Relaxed structures: Ta2W4Mo

A uniaxial stress strained Ta2W4Mo along [0001]. Positive strain is tensile. Indices refer to the conventional cell of the ordered crystal (R-3m). The atoms and the rest of the lattice relaxed, so that the only stress is the imposed one.

Ta2W4Mo (R-3m), relaxed in PBEsol (VASP):
{"group": "R-3m", "cell": {"a": 4.49, "c": 19.39}, "sites": [["Mo", "3a", 0, 0, 0], ["Ta", "6c", 0, 0, 0.2862], ["W", "6c", 0, 0, 0.1415], ["W", "6c", 0, 0, 0.431]]}

Ta2W4Mo (R-3m), -2.4% uniaxial strain along [0001], relaxed in r2SCAN (VASP):
{"group": "R-3m", "cell": {"a": 4.548, "c": 19.09}, "sites": [["Mo", "3a", 0, 0, 0], ["Ta", "6c", 0, 0, 0.2862], ["W", "6c", 0, 0, 0.1413], ["W", "6c", 0, 0, 0.4311]]}

Ta2W4Mo (R-3m), -2.4% uniaxial strain along [0001], relaxed in PBEsol (VASP):
{"group": "R-3m", "cell": {"a": 4.525, "c": 18.925}, "sites": [["Mo", "3a", 0, 0, 0], ["Ta", "6c", 0, 0, 0.2861], ["W", "6c", 0, 0, 0.1414], ["W", "6c", 0, 0, 0.4308]]}

Ta2W4Mo (R-3m), -1.2% uniaxial strain along [0001], relaxed in r2SCAN (VASP):
{"group": "R-3m", "cell": {"a": 4.53, "c": 19.325}, "sites": [["Mo", "3a", 0, 0, 0], ["Ta", "6c", 0, 0, 0.2863], ["W", "6c", 0, 0, 0.1413], ["W", "6c", 0, 0, 0.4312]]}

Ta2W4Mo (R-3m), -1.2% uniaxial strain along [0001], relaxed in PBEsol (VASP):
{"group": "R-3m", "cell": {"a": 4.508, "c": 19.157}, "sites": [["Mo", "3a", 0, 0, 0], ["Ta", "6c", 0, 0, 0.2862], ["W", "6c", 0, 0, 0.1415], ["W", "6c", 0, 0, 0.4309]]}

Ta2W4Mo (R-3m), +1.2% uniaxial strain along [0001], relaxed in r2SCAN (VASP):
{"group": "R-3m", "cell": {"a": 4.494, "c": 19.794}, "sites": [["Mo", "3a", 0, 0, 0], ["Ta", "6c", 0, 0, 0.2864], ["W", "6c", 0, 0, 0.1412], ["W", "6c", 0, 0, 0.4315]]}

Ta2W4Mo (R-3m), +1.2% uniaxial strain along [0001], relaxed in PBEsol (VASP):
{"group": "R-3m", "cell": {"a": 4.473, "c": 19.623}, "sites": [["Mo", "3a", 0, 0, 0], ["Ta", "6c", 0, 0, 0.2863], ["W", "6c", 0, 0, 0.1414], ["W", "6c", 0, 0, 0.4312]]}

Ta2W4Mo (R-3m), +2.4% uniaxial strain along [0001], relaxed in r2SCAN (VASP):
{"group": "R-3m", "cell": {"a": 4.477, "c": 20.029}, "sites": [["Mo", "3a", 0, 0, 0], ["Ta", "6c", 0, 0, 0.2864], ["W", "6c", 0, 0, 0.1412], ["W", "6c", 0, 0, 0.4316]]}

Ta2W4Mo (R-3m), +2.4% uniaxial strain along [0001], relaxed in PBEsol (VASP):
{"group": "R-3m", "cell": {"a": 4.456, "c": 19.855}, "sites": [["Mo", "3a", 0, 0, 0], ["Ta", "6c", 0, 0, 0.2863], ["W", "6c", 0, 0, 0.1414], ["W", "6c", 0, 0, 0.4313]]}

Ta2W4Mo (R-3m), +2.4% uniaxial strain along [0001], other dimensions held, relaxed in r2SCAN (VASP):
{"group": "R-3m", "cell": {"a": 4.512, "c": 20.029}, "sites": [["Mo", "3a", 0, 0, 0], ["Ta", "6c", 0, 0, 0.2864], ["W", "6c", 0, 0, 0.1412], ["W", "6c", 0, 0, 0.4317]]}

Ta2W4Mo (R-3m), +2.4% uniaxial strain along [0001], other dimensions held, relaxed in PBEsol (VASP):
{"group": "R-3m", "cell": {"a": 4.49, "c": 19.855}, "sites": [["Mo", "3a", 0, 0, 0], ["Ta", "6c", 0, 0, 0.2863], ["W", "6c", 0, 0, 0.1414], ["W", "6c", 0, 0, 0.4313]]}
